Relaxed structures: Ga3PAs2

Films of Ga3PAs2 with (010) faces were cut to different thicknesses. Each has the bulk's composition, and bare surfaces. Indices refer to the conventional cell of the ordered crystal (Imm2). On the cubic axes of the simpler crystal in which P and As aren't told apart, (010) is of the type {110}. The in-plane lattice was held at the bulk's, and all atoms relaxed.

Ga3PAs2 (Imm2), relaxed in RPBE+D3 (GPAW):
{"group": "Imm2", "cell": {"a": 4.007, "b": 12.017, "c": 5.662}, "sites": [["As", "4d", 0, 0.166, 0.0005], ["Ga", "2a", 0, 0, 0.2609], ["Ga", "4d", 0, 0.3377, 0.2446], ["P", "2b", 0, 0.5, 0.999]]}

The (010) surface of Ga3PAs2 (Imm2), 5.9 Å film, relaxed in PBEsol (VASP):
6
Lattice="3.9496 0 0 0 5.5819 0 0 0 16.9334" pbc="T T F"
As 1.975 2.811 6.247
Ga 0 1.574 6.902
Ga 1.975 3.99 8.467
P 0 5.381 8.467
Ga 0 1.574 10.031
As 1.975 2.811 10.686

The (010) surface of Ga3PAs2 (Imm2), 5.9 Å film, relaxed in RPBE+D3 (GPAW):
6
Lattice="4.0071 0 0 0 5.6622 0 0 0 16.9334" pbc="T T F"
As 2.004 2.862 6.203
Ga 0 1.587 6.852
Ga 2.004 4.041 8.467
P 0 5.463 8.467
Ga 0 1.587 10.081
As 2.004 2.862 10.73

The (010) surface of Ga3PAs2 (Imm2), 11.8 Å film, relaxed in PBEsol (VASP):
12
Lattice="3.9496 0 0 0 5.5819 0 0 0 22.8565" pbc="T T F"
As 1.975 2.859 6.249
Ga 0 1.684 7.002
Ga 1.975 4.14 8.364
P 0 5.473 8.487
Ga 0 1.269 10.428
As 1.975 2.716 10.389
Ga 1.975 4.06 12.429
As 0 5.507 12.468
P 1.975 2.682 14.37
Ga 0 1.349 14.492
Ga 1.975 4.475 15.854
As 0 0.068 16.607

The (010) surface of Ga3PAs2 (Imm2), 11.8 Å film, relaxed in RPBE+D3 (GPAW):
12
Lattice="4.0071 0 0 0 5.6622 0 0 0 22.8565" pbc="T T F"
As 2.004 2.912 6.148
Ga 0 1.704 6.91
Ga 2.004 4.194 8.311
P 0 5.556 8.449
Ga 0 1.285 10.428
As 2.004 2.75 10.365
Ga 2.004 4.116 12.429
As 0 5.582 12.492
P 2.004 2.725 14.408
Ga 0 1.363 14.546
Ga 2.004 4.535 15.947
As 0 0.081 16.708

The (010) surface of Ga3PAs2 (Imm2), 17.8 Å film, relaxed in PBEsol (VASP):
18
Lattice="3.9496 0 0 0 5.5819 0 0 0 28.7795" pbc="T T F"
As 1.975 2.893 6.252
Ga 0 1.712 6.993
Ga 1.975 4.165 8.375
P 0 5.5 8.477
Ga 0 1.303 10.407
As 1.975 2.749 10.405
As 0 5.522 12.433
Ga 1.975 4.089 12.457
Ga 0 1.408 14.39
P 1.975 2.732 14.39
Ga 1.975 4.089 16.323
As 0 5.522 16.346
Ga 0 1.303 18.373
As 1.975 2.749 18.375
P 0 5.5 20.303
Ga 1.975 4.165 20.405
Ga 0 1.712 21.786
As 1.975 2.893 22.527

The (010) surface of Ga3PAs2 (Imm2), 17.8 Å film, relaxed in RPBE+D3 (GPAW):
18
Lattice="4.0071 0 0 0 5.6622 0 0 0 28.7795" pbc="T T F"
As 2.004 2.948 6.11
Ga 0 1.734 6.858
Ga 2.004 4.22 8.279
P 0 5.585 8.394
As 2.004 2.786 10.341
Ga 0 1.322 10.359
Ga 2.004 4.147 12.422
As 0 5.598 12.408
Ga 0 1.422 14.39
P 2.004 2.769 14.39
Ga 2.004 4.147 16.358
As 0 5.598 16.372
Ga 0 1.322 18.42
As 2.004 2.786 18.438
P 0 5.585 20.386
Ga 2.004 4.22 20.5
Ga 0 1.734 21.921
As 2.004 2.948 22.67
